Computed properties of In2GaSe3 (P-3m1)

In2GaSe3 was built from In2GaTe3 (P-3m1; itself made from InTe by substitution) by replacing Te by Se.

Structure relaxed by PBEsol in the program GPAW. Relaxed separately: the machine-learned potential PET-OMAD-S and revPBE (VASP).

Computing times, on virtual CPUs of a shared server
Method | k-points | One run
PBEsol (GPAW) | 11×11×4 | 1.8 min on 2 CPUs
revPBE (VASP) | 11×11×4 | not given
r2SCAN (VASP) | 11×11×4 | not given
PET-OMAD-S | n/a | under 1 s on 1 CPU
One run is the wall time to compute the 6-atom cell from scratch, at fixed geometry with those k-points, plus any analysis of its bands, orbitals and charges, which differs between methods.

The density of states is a broadened average over interpolated bands, and can be 20% or more from the value at the Fermi level itself.

Property | PBEsol | PET-OMAD-S | revPBE
Formation energy (eV/atom) | −0.429 | −0.417 | −0.372
Volume per atom (Å³) | 23.03 | 23.28 | 25.64
Bulk modulus (GPa) | n/a | 49 | n/a
Density of states at E_F (states/eV per atom) | 0.39 | n/a | 0.41

It has no band gap in PBEsol, and the states at the Fermi level are mainly Se p and In s.

At 0 K, PET-OMAD-S finds no imaginary vibration in a supercell of 24 atoms.

The crystal is trigonal, P-3m1 (No. 164), with a = 4.034 Å, c = 9.803 Å. Its sites are Ga 1a (0, 0, 0); In 2d (2/3, 1/3, 0.325); Se 2d (1/3, 2/3, 0.163), 1b (0, 0, 1/2).